Relaxed structures: TaW3Mo3N7

In TaW3Mo3N7, one Mo atom in 9 (site 1 of 3) was replaced by Cr or Nb. All runs used one cell of 42 atoms, in which the atoms and the lattice relaxed.

TaW3Mo3N7 (Cm), relaxed in HSE06:
{"group": "Cm", "cell": {"a": 7.52, "b": 2.86, "c": 13.101, "beta": 90.27}, "sites": [["Mo", "2a", 0.0755, 0.5, 0.2875], ["Mo", "2a", 0.3564, 0.5, 0.4283], ["Mo", "2a", 0.4311, 0, 0.7129], ["N", "2a", 0.0774, 0.5, 0.4569], ["N", "2a", 0.1472, 0, 0.737], ["N", "2a", 0.2121, 0.5, 0.0242], ["N", "2a", 0.2867, 0, 0.3086], ["N", "2a", 0.3562, 0.5, 0.593], ["N", "2a", 0.4286, 0, 0.8823], ["N", "2a", 0.4908, 0.5, 0.165], ["Ta", "2a", 0.4975, 0.5, 0.0004], ["W", "2a", 0.1446, 0, 0.5701], ["W", "2a", 0.2146, 0.5, 0.8537], ["W", "2a", 0.2814, 0, 0.1467]]}

Cr substituting for Mo (site 1 of 3) in TaW3Mo3N7 (Cm), 1 in 9, spin-polarized, relaxed in r2SCAN:
42
Lattice="-3.7746 -4.3087 -0.0129 3.7746 -4.3087 0.0129 -0.0901 0 13.167" pbc="T T T"
Ta -0.02 -5.745 0.002
Ta -0.02 -2.872 0.002
N -2.178 -5.738 0.308
N 1.592 -4.309 0.322
N -2.178 -2.88 0.308
W 2.113 -5.747 1.928
W -1.664 -4.309 1.919
W 2.113 -2.87 1.928
N -0.087 -5.746 2.164
N 3.687 -4.309 2.171
N -0.087 -2.871 2.164
Mo 0.534 -7.178 3.785
Mo 0.533 -4.309 3.797
Mo 0.534 -1.439 3.785
N 2.129 -5.745 4.066
N -1.651 -4.309 4.057
N 2.129 -2.873 4.066
Mo -1.112 -5.751 5.642
Mo -1.112 -2.867 5.642
Mo 2.665 -4.309 5.658
N 0.549 -7.181 6.037
N 0.552 -4.309 6.033
N 0.549 -1.436 6.037
W 1.054 -5.743 7.526
W -2.727 -4.309 7.521
W 1.054 -2.875 7.526
N -1.128 -5.753 7.826
N 2.639 -4.309 7.824
N -1.128 -2.864 7.826
Cr -0.656 -4.309 9.223
Mo -0.59 -7.194 9.407
Mo -0.59 -1.424 9.407
N 1.076 -5.752 9.745
N -2.735 -4.309 9.685
N 1.076 -2.866 9.745
W -2.215 -5.748 11.233
W 1.512 -4.309 11.226
W -2.215 -2.87 11.233
N -0.628 -7.177 11.605
N -0.603 -4.309 11.623
N -0.628 -1.441 11.605
Ta 3.653 -4.309 13.172

Cr substituting for Mo (site 1 of 3) in TaW3Mo3N7 (Cm), 1 in 9, spin-polarized, relaxed in PBEsol:
42
Lattice="-3.7559 -4.2847 -0.0115 3.7559 -4.2847 0.0115 -0.0943 0 13.0782" pbc="T T T"
Ta -0.016 -5.713 -0.001
Ta -0.016 -2.856 -0.001
N -2.163 -5.708 0.304
N 1.588 -4.285 0.317
N -2.163 -2.862 0.304
W 2.103 -5.714 1.917
W -1.654 -4.285 1.908
W 2.103 -2.856 1.917
N -0.079 -5.715 2.159
N 3.676 -4.285 2.165
N -0.079 -2.854 2.159
Mo 0.521 -7.139 3.769
Mo 0.521 -4.285 3.769
Mo 0.521 -1.43 3.769
N 2.112 -5.712 4.046
N -1.645 -4.285 4.038
N 2.112 -2.857 4.046
Mo -1.105 -5.718 5.609
Mo 2.65 -4.285 5.615
Mo -1.105 -2.851 5.609
N 0.54 -7.141 5.987
N 0.534 -4.285 5.984
N 0.54 -1.429 5.987
W 1.037 -5.708 7.485
W -2.708 -4.285 7.473
W 1.037 -2.861 7.485
N -1.119 -5.708 7.788
N 2.626 -4.285 7.771
N -1.119 -2.862 7.788
Cr -0.658 -4.285 9.204
Mo -0.588 -7.14 9.336
Mo -0.588 -1.429 9.336
N -2.711 -4.285 9.617
N 1.049 -5.711 9.658
N 1.049 -2.858 9.658
W -2.203 -5.709 11.148
W 1.497 -4.285 11.142
W -2.203 -2.86 11.148
N -0.623 -7.138 11.514
N -0.605 -4.285 11.526
N -0.623 -1.432 11.514
Ta 3.635 -4.285 13.079

Cr substituting for Mo (site 1 of 3) in TaW3Mo3N7 (Cm), 1 in 9, spin-polarized, relaxed in HSE06:
42
Lattice="-3.7529 -4.29 -0.0108 3.7529 -4.29 0.0108 -0.0967 0 13.1022" pbc="T T T"
Ta -0.028 -5.722 0.003
Ta -0.028 -2.859 0.003
N -2.176 -5.712 0.308
N 1.574 -4.29 0.316
N -2.176 -2.868 0.308
W 2.093 -5.723 1.925
W -1.661 -4.29 1.918
W 2.093 -2.857 1.925
N -0.096 -5.72 2.158
N 3.654 -4.29 2.162
N -0.096 -2.86 2.158
Mo 0.548 -7.144 3.763
Mo 0.547 -4.29 3.79
Mo 0.548 -1.436 3.763
N -1.643 -4.29 4.045
N 2.123 -5.72 4.052
N 2.123 -2.86 4.052
Mo -1.107 -5.721 5.612
Mo 2.653 -4.29 5.637
Mo -1.107 -2.859 5.612
N 0.55 -7.15 6.011
N 0.55 -4.29 6.001
N 0.55 -1.43 6.011
W 1.057 -5.723 7.471
W -2.716 -4.29 7.484
W 1.057 -2.857 7.471
N -1.115 -5.726 7.794
N 2.621 -4.29 7.783
N -1.115 -2.854 7.794
Cr -0.599 -4.29 9.15
Mo -0.596 -7.175 9.357
Mo -0.596 -1.405 9.357
N -2.746 -4.29 9.631
N 1.056 -5.734 9.698
N 1.056 -2.846 9.698
W -2.221 -5.725 11.18
W 1.498 -4.29 11.171
W -2.221 -2.855 11.18
N -0.644 -7.146 11.545
N -0.644 -1.434 11.545
N -0.619 -4.29 11.564
Ta 3.618 -4.29 13.108

Nb substituting for Mo (site 1 of 3) in TaW3Mo3N7 (Cm), 1 in 9, relaxed in r2SCAN:
42
Lattice="-3.7866 -4.3176 -0.0109 3.7866 -4.3176 0.0109 -0.0974 0 13.1861" pbc="T T T"
Ta -0.023 -5.755 0.008
Ta 3.763 -4.318 0.018
Ta -0.023 -2.88 0.008
N -2.187 -5.755 0.314
N 1.598 -4.318 0.326
N -2.187 -2.88 0.314
W 2.116 -5.758 1.933
W -1.667 -4.318 1.922
W 2.116 -2.878 1.933
N -0.089 -5.754 2.165
N 3.701 -4.318 2.18
N -0.089 -2.881 2.165
Mo 0.527 -7.197 3.785
Mo 0.535 -4.318 3.802
Mo 0.527 -1.438 3.785
N 2.128 -5.755 4.064
N -1.657 -4.318 4.056
N 2.128 -2.88 4.064
Mo -1.116 -5.747 5.626
Mo -1.116 -2.889 5.626
Mo 2.681 -4.318 5.661
N 0.553 -7.199 6.023
N 0.558 -4.318 6.025
N 0.553 -1.436 6.023
W 1.054 -5.763 7.513
W -2.743 -4.318 7.51
W 1.054 -2.872 7.513
N -1.117 -5.758 7.838
N 2.643 -4.318 7.828
N -1.117 -2.877 7.838
Mo -0.593 -7.206 9.399
Nb -0.597 -4.318 9.402
Mo -0.593 -1.429 9.399
N 1.033 -5.755 9.721
N -2.746 -4.318 9.734
N 1.033 -2.88 9.721
W -2.258 -5.761 11.272
W 1.545 -4.318 11.278
W -2.258 -2.874 11.272
N -0.632 -7.194 11.637
N -0.634 -4.318 11.626
N -0.632 -1.441 11.637

Nb substituting for Mo (site 1 of 3) in TaW3Mo3N7 (Cm), 1 in 9, relaxed in PBEsol:
42
Lattice="-3.7695 -4.2962 -0.0103 3.7695 -4.2962 0.0103 -0.0989 0 13.1136" pbc="T T T"
Ta -0.019 -5.727 0.008
Ta 3.75 -4.296 0.017
Ta -0.019 -2.865 0.008
N -2.172 -5.727 0.315
N 1.596 -4.296 0.326
N -2.172 -2.865 0.315
W 2.109 -5.729 1.925
W -1.658 -4.296 1.915
W 2.109 -2.863 1.925
N -0.081 -5.726 2.165
N 3.691 -4.296 2.179
N -0.081 -2.867 2.165
Mo 0.517 -7.16 3.769
Mo 0.523 -4.296 3.781
Mo 0.517 -1.433 3.769
N 2.115 -5.726 4.049
N -1.653 -4.296 4.041
N 2.115 -2.866 4.049
Mo -1.11 -5.721 5.596
Mo 2.665 -4.296 5.622
Mo -1.11 -2.871 5.596
N 0.542 -7.164 5.977
N 0.545 -4.296 5.98
N 0.542 -1.428 5.977
W 1.045 -5.736 7.472
W -2.737 -4.296 7.47
W 1.045 -2.857 7.472
N -1.114 -5.731 7.792
N 2.633 -4.296 7.786
N -1.114 -2.862 7.792
Mo -0.594 -7.172 9.344
Nb -0.597 -4.296 9.348
Mo -0.594 -1.421 9.344
N 1.026 -5.728 9.666
N -2.739 -4.296 9.679
N 1.026 -2.864 9.666
W -2.247 -5.733 11.21
W 1.538 -4.296 11.215
W -2.247 -2.86 11.21
N -0.628 -7.159 11.566
N -0.629 -4.296 11.558
N -0.628 -1.434 11.566

Nb substituting for Mo (site 1 of 3) in TaW3Mo3N7 (Cm), 1 in 9, relaxed in HSE06:
42
Lattice="-3.7638 -4.2971 -0.0088 3.7638 -4.2971 0.0088 -0.1039 0 13.1102" pbc="T T T"
Ta -0.027 -5.728 0.007
Ta 3.737 -4.297 0.016
Ta -0.027 -2.866 0.007
N -2.178 -5.727 0.313
N 1.584 -4.297 0.321
N -2.178 -2.867 0.313
W 2.096 -5.729 1.926
W -1.662 -4.297 1.921
W 2.096 -2.865 1.926
N -0.096 -5.727 2.158
N 3.673 -4.297 2.175
N -0.096 -2.867 2.158
Mo 0.536 -7.163 3.762
Mo 0.551 -4.297 3.79
Mo 0.536 -1.431 3.762
N 2.121 -5.727 4.046
N -1.644 -4.297 4.041
N 2.121 -2.867 4.046
Mo -1.12 -5.715 5.592
Mo 2.667 -4.297 5.638
Mo -1.12 -2.879 5.592
N 0.546 -7.167 5.991
N 0.554 -4.297 5.992
N 0.546 -1.428 5.991
W 1.045 -5.736 7.464
W -2.723 -4.297 7.464
W 1.045 -2.859 7.464
N -1.108 -5.731 7.793
N 2.629 -4.297 7.786
N -1.108 -2.864 7.793
Mo -0.594 -7.17 9.343
Nb -0.598 -4.297 9.345
Mo -0.594 -1.424 9.343
N 1.016 -5.728 9.654
N -2.735 -4.297 9.672
N 1.016 -2.866 9.654
W -2.254 -5.733 11.203
W 1.526 -4.297 11.207
W -2.254 -2.861 11.203
N -0.64 -7.159 11.564
N -0.638 -4.297 11.553
N -0.64 -1.435 11.564
